Relaxed structures from a DFT study of Ba on Ge's site in GeTe (R3m)

They can include metastable forms and reference structures, such as a clean host or a free molecule. Learned potentials proposed many of the starting structures, and made any amorphous part.

A periodic cell (1 Ba, 24 Ge and 25 Te atoms, charge -4), relaxed in DD-RSH-CAM:
50
Lattice="0 0 -10.8076 10.4285 6.0209 -3.6025 0 -12.0418 -3.6025" pbc="T T T"
Ge 8.398 -4.732 -14.558
Te 4.112 -2.381 -12.883
Te 4.07 -9.69 -12.769
Te 2.098 -6.014 -12.817
Te 6.221 -6.024 -12.843
Te 8.315 -2.389 -12.837
Te 6.253 1.192 -12.822
Te 10.427 1.27 -12.782
Te 8.146 4.704 -12.671
Te 0.033 -9.44 -12.637
Ge 4.217 -7.21 -10.985
Ge 6.221 -3.534 -11.04
Ge 4.263 0.031 -10.977
Ge 8.376 0.038 -10.95
Ge 0.019 -7.139 -10.94
Ge 2.139 -3.598 -10.95
Ge 6.176 3.566 -10.919
Te 8.158 -4.768 -9.42
Te 6.346 -8.377 -9.29
Te 10.421 -1.267 -9.283
Te 2.084 -8.406 -9.217
Te 4.145 -4.835 -9.242
Te 6.269 -1.196 -9.214
Te 8.321 2.38 -9.241
Te 10.425 6.019 -9.235
Te 2.269 -1.272 -9.033
Ge 0.014 -9.61 -7.426
Ge 2.13 -6.011 -7.398
Ge 6.25 -6.035 -7.355
Ge 0.1 -2.402 -7.351
Ge 8.382 -2.372 -7.35
Ge 6.293 1.238 -7.382
Ge 8.388 4.843 -7.438
Ge 4.255 -2.435 -7.337
Ge 2.11 1.219 -7.322
Te 10.378 3.428 -5.82
Te 4.158 -7.222 -5.617
Te 2.088 -3.645 -5.632
Te 6.314 -3.646 -5.577
Te 4.189 -0.011 -5.616
Te 8.314 -0.014 -5.64
Ge 2.159 -8.366 -3.772
Ge 0.05 -4.887 -3.836
Ge 2.112 -1.203 -3.824
Ge 6.288 -1.17 -3.795
Ge 8.326 2.408 -3.755
Ge 4.315 2.491 -3.826
Ba 10.421 6.016 -3.819
Ge 4.22 -4.807 -3.745
Te 2.238 1.293 -2.224

A periodic cell (1 Ba, 24 Ge and 25 Te atoms, charge -3, net moment 1 μB), relaxed in DD-RSH-CAM:
50
Lattice="0 0 -10.8076 10.4285 6.0209 -3.6025 0 -12.0418 -3.6025" pbc="T T T"
Te 10.421 -3.436 -16.229
Ge 8.353 -4.76 -14.521
Te 4.097 -2.403 -12.882
Te 2.076 -6.029 -12.806
Te 6.2 -6.034 -12.832
Te 8.282 -2.397 -12.83
Te 6.235 1.176 -12.822
Te 10.412 1.242 -12.772
Te 8.156 4.704 -12.645
Ge 6.207 -3.525 -11.017
Ge 4.211 -7.221 -10.937
Ge 0.007 -7.15 -10.929
Ge 2.133 -3.6 -10.912
Ge 4.251 -0.018 -10.919
Ge 8.37 0.018 -10.941
Ge 6.211 3.582 -10.866
Te 8.16 -4.763 -9.438
Te 10.4 -1.279 -9.279
Te 2.076 -8.414 -9.233
Te 4.131 -4.853 -9.227
Te 6.25 -1.215 -9.203
Te 4.074 2.348 -9.188
Te 8.306 2.358 -9.228
Te 10.4 6 -9.242
Te 2.238 -1.306 -9.023
Ge 0.022 -9.613 -7.4
Ge 2.129 -6.013 -7.353
Ge 8.38 4.83 -7.433
Ge 6.221 -6.013 -7.293
Ge 4.243 -2.451 -7.323
Ge 0.059 -2.437 -7.317
Ge 8.383 -2.383 -7.315
Ge 2.13 1.225 -7.296
Ge 6.287 1.229 -7.336
Te 10.387 3.419 -5.838
Te 6.306 3.637 -5.662
Te 4.139 -7.239 -5.618
Te 2.07 -3.677 -5.626
Te 6.285 -3.654 -5.567
Te 4.184 -0.023 -5.632
Te 8.297 -0.025 -5.626
Ge 0.054 -4.915 -3.811
Ge 2.122 -1.205 -3.799
Ge 4.279 2.464 -3.83
Ba 10.406 6.002 -3.825
Ge 2.114 -8.359 -3.715
Ge 4.207 -4.808 -3.738
Ge 6.288 -1.18 -3.748
Ge 8.335 2.364 -3.692
Te 2.198 1.264 -2.25

A periodic cell (25 Ge and 25 Te atoms), relaxed in HSE06:
50
Lattice="0 0 -10.8076 10.4285 6.0209 -3.6025 0 -12.0418 -3.6025" pbc="T T T"
Ge 8.341 -4.828 -14.425
Ge 10.424 -1.214 -14.425
Te 0.03 -9.629 -12.936
Te 2.115 -6.016 -12.934
Te 6.289 -6.014 -12.936
Te 4.202 -2.398 -12.937
Te 8.369 -2.4 -12.929
Te 6.286 1.213 -12.933
Te 8.373 4.824 -12.929
Ge 4.178 -7.236 -10.826
Ge 2.087 -3.625 -10.824
Ge 6.253 -3.621 -10.824
Ge 4.168 -0.007 -10.828
Ge 8.343 -0.009 -10.826
Ge 6.257 3.602 -10.827
Te 2.115 -8.423 -9.327
Te 0.034 -4.811 -9.325
Te 4.201 -4.807 -9.329
Te 8.37 -4.807 -9.335
Te 2.114 -1.196 -9.333
Te 6.285 -1.196 -9.332
Te 4.197 2.413 -9.326
Te 8.374 2.417 -9.333
Ge 0.002 -9.642 -7.224
Ge 2.086 -6.028 -7.223
Ge 6.26 -6.029 -7.22
Ge -0.001 -2.42 -7.221
Ge 4.17 -2.424 -7.22
Ge 8.342 -2.417 -7.221
Ge 2.088 1.195 -7.228
Ge 6.26 1.2 -7.224
Ge 8.353 4.812 -7.231
Te 0.033 -7.219 -5.731
Te 4.202 -7.22 -5.728
Te 2.115 -3.608 -5.723
Te 6.288 -3.601 -5.723
Te 0.031 0.008 -5.731
Te 4.2 0.007 -5.725
Te 8.375 0.006 -5.727
Te 6.292 3.623 -5.733
Ge 2.086 -8.444 -3.623
Ge -0.001 -4.832 -3.619
Ge 4.173 -4.827 -3.621
Ge 2.087 -1.213 -3.622
Ge 6.26 -1.216 -3.621
Ge 4.181 2.404 -3.627
Ge 8.346 2.399 -3.617
Te 0.03 -2.404 -2.13
Te 2.12 1.214 -2.131
Ge 0.004 -0.008 -0.024
